Hexagonal Li18SbAs5 from first principles

Li18SbAs5 was modelled from Cu3P (P-3m1) by replacing Cu by Li, then replacing P by Sb, then replacing 83.3% of the Sb by As in an ordered pattern.

Structure relaxed by PBEsol in the program GPAW. Relaxed separately: the machine-learned potential MACE-MPA-0.

Computing times, on virtual CPUs of a shared server
Method | k-points | One run
PBEsol (GPAW) | 3×3×3 | 4.3 min on 2 CPUs
MACE-MPA-0 | n/a | under 1 s on 1 CPU
One run is the wall time to compute the 24-atom cell from scratch, at fixed geometry with those k-points, plus any analysis of its bands, orbitals and charges, which differs between methods.

{"space_group": "P-62m (No. 189)", "abc_angstrom": [7.637, 7.637, 7.868], "angles": [90, 90, 120], "sites": [["As", "3f", 0, 0.666, 0], ["As", "2d", 0.3333, 0.6667, 0.5], ["Sb", "1b", 0, 0, 0.5], ["Li", "4h", 0.3333, 0.6667, 0.1656], ["Li", "2e", 0, 0, 0.1569], ["Li", "6i", 0, 0.6626, 0.3322], ["Li", "3f", 0, 0.3339, 0], ["Li", "3g", 0, 0.3452, 0.5]]}

Property | PBEsol | MACE-MPA-0
Band gap (eV) | 0.52 | n/a
Formation energy (eV/atom) | −0.684 | −0.689
Volume per atom (Å³) | 16.56 | 16.87
Bulk modulus (GPa) | n/a | 36
Harmonic-mean electron mass (m_e) | 0.278 | n/a
Harmonic-mean hole mass (m_e) | 0.46 | n/a

In PBEsol the gap is direct in this ordered cell; the valence edge is mainly As p and Sb p; the conduction edge is mainly Li p.

At 0 K, MACE-MPA-0 finds no imaginary vibration at the zone centre. Its PBEsol energy of mixing from Li3Sb and Li3As in the P63/mmc structure is +6 meV/atom.